Relaxed structures: CsGeCl3

In CsGeCl3, every Cl atom was replaced by Br or I. Each began in the structure of CsGeCl3, and the atoms and the lattice relaxed within its symmetry.

CsGeBr3 (R3m), relaxed in PBE (Quantum ESPRESSO):
{"group": "R3m", "cell": {"a": 8.015, "c": 10.207}, "sites": [["Br", "9b", 0.1739, 0.3478, 0.314], ["Cs", "3a", 0, 0, 0.9962], ["Ge", "3a", 0, 0, 0.5177]]}

CsGeI3 (R3m), relaxed in PBE (Quantum ESPRESSO):
{"group": "R3m", "cell": {"a": 8.5, "c": 10.837}, "sites": [["Cs", "3a", 0, 0, 0.9914], ["Ge", "3a", 0, 0, 0.5196], ["I", "9b", 0.1689, 0.3378, 0.315]]}

CsGeBr3 (R3m), held on the lattice of CsGeCl3, relaxed in PBE (Quantum ESPRESSO):
{"group": "R3m", "cell": {"a": 7.743, "c": 9.74}, "sites": [["Br", "9b", 0.1686, 0.3372, 0.3192], ["Cs", "3a", 0, 0, 0.9911], ["Ge", "3a", 0, 0, 0.5075]]}
